Relaxed structures: GaAs

Hydrostatic pressure was applied to GaAs. The atoms and the lattice relaxed at each pressure.

GaAs (P63/mmc), at 4 GPa, relaxed in PBEsol (Quantum ESPRESSO):
{"group": "P6_3/mmc", "cell": {"a": 3.643, "c": 6.29}, "sites": [["As", "2c", "1/3", "2/3", 0.25], ["Ga", "2a", 0, 0, 0]]}

GaAs (P63/mmc), at 8 GPa, relaxed in PBEsol (Quantum ESPRESSO):
{"group": "P6_3/mmc", "cell": {"a": 3.591, "c": 6.232}, "sites": [["As", "2c", "1/3", "2/3", 0.25], ["Ga", "2a", 0, 0, 0]]}

GaAs (P63/mmc), at 12 GPa, relaxed in PBEsol (Quantum ESPRESSO):
{"group": "P6_3/mmc", "cell": {"a": 3.545, "c": 6.189}, "sites": [["As", "2c", "1/3", "2/3", 0.25], ["Ga", "2a", 0, 0, 0]]}
